Crystal record: Ta3MoN2 (P3m1)

The starting structure is that of Ta2N (P-3m1), with 1/4 of the Ta replaced by Mo in one ordered arrangement.

How was it computed?
We optimised the atoms and lattice with plane-wave PBEsol, keeping the symmetry. For comparison we relaxed it with the machine-learned potential PET-OMat-S.

Computing times, on virtual CPUs of a shared AMD EPYC server
Method | k-points | One run
PBEsol | 15×15×4 | 36 s on 1 CPU
r2SCAN | 15×15×4 | 62 s on 1 CPU
HSE06 | 12×12×3 | 69 s on 4 CPUs
HSEsol+SOC | 12×12×3 | 2.7 min on 12 CPUs
PET-OMat-S | n/a | under 1 s on 1 CPU
PBEsol+DMFT (w2dynamics) | 16×16×6 | not given
One run is the wall time to compute the 6-atom cell from scratch, at fixed geometry with those k-points, plus any analysis of its bands, orbitals and charges, which differs between methods. DMFT's k-points and times are for primitive cells, which can have fewer atoms, and one run covers its bands and all the iterations of its loop.

The plasma energy is the unscreened one, from the bands' slopes on the Fermi surface, which was sampled on a fine grid of its own, and not on the k-mesh. It is not the plasmon's energy, which is shifted by transitions between bands. Among metals that have been measured, Drude fits to optical data mostly come within 10% of such values for simple and noble metals. They are up to about 40% lower for transition metals and their compounds, and lower still for strongly correlated ones. The mean over directions is a root mean square. Spin-orbit coupling can matter with Ta: in tests on metals with 5d elements, it lowered the plasma energy by 5% typically and 17% at most. The resistivity is only the part that phonons cause in a perfect, ordered crystal, by the Boltzmann equation with harmonic phonons and no thermal expansion. In tests, half of 74 compounds measured 1.1 to 2 times r2SCAN's value, or 1.2 to 2.1 times PBEsol's, in part from their defects. A quarter measured more, carbides often several times as much, and a few about a third less than was computed. Spin-orbit coupling is left out, and can matter with Ta: in tests with Ta, W, Re, Ir and Pt, leaving it out put the resistivity 4 to 36% low. With a mean free path under about 3 nm a real metal's resistivity begins to saturate. That is left out, and may be why PBEsol puts titanium's and vanadium's about 25% high. The mean over directions is the inverse of the mean conductivity, and is near a polycrystal's value.

Where are the atoms?
{"space_group": "P3m1 (No. 156)", "abc_angstrom": [3.072, 3.072, 9.488], "angles": [90, 90, 120], "sites": [["N", "1b", 0.3333, 0.6667, 0.9968], ["N", "1b", 0.3333, 0.6667, 0.5014], ["Mo", "1a", 0, 0, 0.8752], ["Ta", "1a", 0, 0, 0.3732], ["Ta", "1c", 0.6667, 0.3333, 0.1229], ["Ta", "1c", 0.6667, 0.3333, 0.6305]]}

What does the calculation predict?
Method | Formation energy (eV/atom) | Volume per atom (Å³) | Resistivity from phonons at 300 K (mean over directions), in μΩ cm | Drude plasma energy (mean over directions), in eV
PBEsol | −0.754 | 12.93 | 35.8 | 5.31
PET-OMat-S | −0.668 | 13.26 | n/a | n/a

It has no band gap in PBEsol, and the states at the Fermi level are mainly Ta d and Mo d. It has none in HSE06 or HSEsol+SOC either. Dynamical mean-field theory (PBEsol+DMFT in w2dynamics; U = 3.7 eV and J = 0.53 eV on Mo d; a static U of 6 eV on N p) describes the paramagnet at 600 K. Such results depend on U and J, and some true Mott insulators stay metals. The paramagnet is a Fermi liquid. It has a mass enhancement of 1.1 and no large unscreened d moment.

What is known of its stability?
At 0 K, PBEsol finds no imaginary vibration in a supercell of 300 atoms, though r2SCAN in a DFT program finds an imaginary vibration in a supercell of 300 atoms, which may only come from too few k-points.